Relaxed structures: GeC

The crystal structure of GeC was changed from R3m to P63mc, rocksalt or wurtzite. The composition was held, and the atoms and the lattice relaxed within each structure's symmetry.

GeC (R3m), relaxed in r2SCAN+rVV10 (VASP):
{"group": "R3m", "cell": {"a": 3.237, "c": 39.769}, "sites": [["C", "3a", 0, 0, 0.0001], ["C", "3a", 0, 0, 0.1335], ["C", "3a", 0, 0, 0.3999], ["C", "3a", 0, 0, 0.5999], ["C", "3a", 0, 0, 0.8667], ["Ge", "3a", 0, 0, 0.05], ["Ge", "3a", 0, 0, 0.1834], ["Ge", "3a", 0, 0, 0.4501], ["Ge", "3a", 0, 0, 0.65], ["Ge", "3a", 0, 0, 0.9166]]}

GeC (P63mc), started as P63mc, relaxed in r2SCAN+rVV10 (VASP):
{"group": "P6_3mc", "cell": {"a": 3.236, "c": 10.61}, "sites": [["C", "2a", 0, 0, 0.0006], ["C", "2b", "1/3", "2/3", 0.2499], ["Ge", "2a", 0, 0, 0.1876], ["Ge", "2b", "1/3", "2/3", 0.4378]]}
